Relaxed structures: Sc3In2Al3N8

The Al and Sc atoms of Sc3In2Al3N8 were arranged in different patterns on the sites that they share. All patterns used one cell of 16 atoms with 6 of these sites, and the atoms and the lattice relaxed.

Sc3In2Al3N8 (C2/m), C2/m order with 33% unlike pairs, unstable to distortion according to a learned potential, relaxed in PBEsol (VASP):
{"group": "C2/m", "cell": {"a": 9.772, "b": 4.433, "c": 8.712, "beta": 116.31}, "sites": [["Al", "2b", 0, 0.5, 0], ["Al", "4i", 0.2492, 0.5, 0.882], ["In", "4i", 0.0008, 0, 0.7533], ["N", "2a", 0, 0, 0], ["N", "2c", 0, 0, 0.5], ["N", "4i", 0.0108, 0.5, 0.7673], ["N", "4i", 0.2339, 0.5, 0.1058], ["N", "4i", 0.2424, 0.5, 0.6322], ["Sc", "2d", 0, 0.5, 0.5], ["Sc", "4i", 0.2459, 0.5, 0.3624]]}

Sc3In2Al3N8 (Cm), Cm order with 67% unlike pairs, unstable to distortion according to a learned potential, relaxed in PBEsol (VASP):
{"group": "Cm", "cell": {"a": 9.909, "b": 4.407, "c": 8.842, "beta": 116.67}, "sites": [["Al", "2a", 0.2546, 0, 0.6703], ["Al", "2a", 0.2714, 0, 0.1391], ["Al", "2a", 0.2814, 0.5, 0.9069], ["In", "2a", 0.0065, 0, 0.7674], ["In", "2a", 0.0191, 0, 0.2714], ["N", "2a", 0.0049, 0, 0.0143], ["N", "2a", 0.0086, 0.5, 0.2617], ["N", "2a", 0.0274, 0, 0.5268], ["N", "2a", 0.252, 0.5, 0.6593], ["N", "2a", 0.2568, 0.5, 0.1211], ["N", "2a", 0.2624, 0, 0.9018], ["N", "2a", 0.2706, 0, 0.3655], ["N", "2a", 0.4749, 0, 0.7494], ["Sc", "2a", 0.01, 0.5, 0.5237], ["Sc", "2a", 0.0142, 0.5, 0.0118], ["Sc", "2a", 0.2585, 0.5, 0.3854]]}

Sc3In2Al3N8 (C2/m), C2/m order with 67% unlike pairs, unstable to distortion according to a learned potential, relaxed in PBEsol (VASP):
{"group": "C2/m", "cell": {"a": 9.807, "b": 4.448, "c": 8.654, "beta": 116.19}, "sites": [["Al", "2d", 0, 0.5, 0.5], ["Al", "4i", 0.2435, 0.5, 0.8739], ["In", "4i", 0.0016, 0, 0.2497], ["N", "2a", 0, 0, 0], ["N", "2c", 0, 0, 0.5], ["N", "4i", 0.0072, 0.5, 0.7423], ["N", "4i", 0.2325, 0.5, 0.6267], ["N", "4i", 0.2439, 0.5, 0.1101], ["Sc", "2b", 0, 0.5, 0], ["Sc", "4i", 0.2475, 0, 0.6283]]}

Sc3In2Al3N8 (Cm), Cm order with 50% unlike pairs, unstable to distortion according to a learned potential, relaxed in PBEsol (VASP):
{"group": "Cm", "cell": {"a": 9.785, "b": 4.447, "c": 8.673, "beta": 116.28}, "sites": [["Al", "2a", 0.2418, 0, 0.615], ["Al", "2a", 0.2437, 0.5, 0.858], ["Al", "2a", 0.4857, 0, 0.9775], ["In", "2a", 0.4881, 0.5, 0.2319], ["In", "2a", 0.4905, 0.5, 0.735], ["N", "2a", 0.0038, 0, 0.4898], ["N", "2a", 0.2184, 0.5, 0.0859], ["N", "2a", 0.2353, 0.5, 0.6161], ["N", "2a", 0.2501, 0, 0.3719], ["N", "2a", 0.2533, 0, 0.8528], ["N", "2a", 0.4746, 0.5, 0.9767], ["N", "2a", 0.4874, 0, 0.2199], ["N", "2a", 0.4884, 0, 0.7443], ["Sc", "2a", 0.2359, 0, 0.0971], ["Sc", "2a", 0.2373, 0.5, 0.3594], ["Sc", "2a", 0.4926, 0, 0.4929]]}
